Relaxed structures: In2Ge2O7

In In2Ge2O7, every Ge atom was replaced by Si or Hf. Each began in the structure of In2Ge2O7, and the atoms and the lattice relaxed within its symmetry.

In2Hf2O7 (C2/m), held on the lattice of In2Ge2O7, relaxed in PBEsol (VASP):
{"group": "C2/m", "cell": {"a": 6.657, "b": 8.865, "c": 4.96, "beta": 102.05}, "sites": [["Hf", "4i", 0.2412, 0.5, 0.5959], ["In", "4g", 0, 0.2975, 0], ["O", "2c", 0, 0, 0.5], ["O", "4i", 0.0484, 0.5, 0.2498], ["O", "8j", 0.2455, 0.3014, 0.7641]]}
